Orthorhombic Si3N2O3 from first principles

This crystal was modelled from Ti3N2O3 (Cmcm) by replacing Ti by Si.

The geometry is from PBEsol (420 eV cutoff) under symmetry constraints. Values from the hybrid HSE06 and the machine-learned potential MACE-MPA-0 follow a separate relaxation.

Computing times, on virtual CPUs of a shared AMD EPYC server
Method | k-points | One run
PBEsol | 8×8×3 | 33 s on 1 CPU
r2SCAN | 8×8×3 | 20 s on 1 CPU
HSE06 | 5×5×2 | 52 s on 1 CPU
MACE-MPA-0 | n/a | under 1 s on 1 CPU
One run is the wall time to compute the 16-atom cell from scratch, at fixed geometry with those k-points, plus any analysis of its bands, orbitals and charges, which differs between methods. Semilocal runs correct the energies, forces and stresses of HSE06 for a coarse k-mesh, and a single run's time leaves them out.

A machine-learned potential finds that this structure, once disturbed, distorts and gains at least 30 meV per atom. The HSE06 k-mesh is coarse, which can put its gap about 0.05 eV off.

The crystal is orthorhombic (Cmcm). Its primitive cell in POSCAR format:
Si3N2O3
1.0
1.7449 -4.4801 0
1.7449 4.4801 0
0 0 9.0423
N O Si
4 6 6
Direct
0.6888 0.3112 0.0806
0.3112 0.6888 0.9194
0.3112 0.6888 0.5806
0.6888 0.3112 0.4194
0.2705 0.7295 0.25
0.7295 0.2705 0.75
0.9564 0.0436 0.1172
0.0436 0.9564 0.8828
0.0436 0.9564 0.6172
0.9564 0.0436 0.3828
0.8115 0.1885 0.25
0.1885 0.8115 0.75
0.8574 0.1426 0.5518
0.1426 0.8574 0.4482
0.1426 0.8574 0.0518
0.8574 0.1426 0.9482

Property | PBEsol | HSE06 | MACE-MPA-0
Band gap (eV) | 3.18 | 4.84 | n/a
Formation energy (eV/atom) | −1.889 | −1.829 | −1.831
Volume per atom (Å³) | 8.84 | 9.01 | 9.10
Bulk modulus (GPa) | 235 | 221 | 234

In PBEsol the gap is indirect; the valence edge is mainly N p and O p; the conduction edge is mainly Si s and Si p. Hartree-Fock+SOC in a DFT program has no result, as it relaxes the crystal to another structure.

At 0 K, PBEsol finds it unstable, with imaginary vibration at the zone centre (down to 61i cm⁻¹), though r2SCAN in a DFT program finds no imaginary vibration at the zone centre.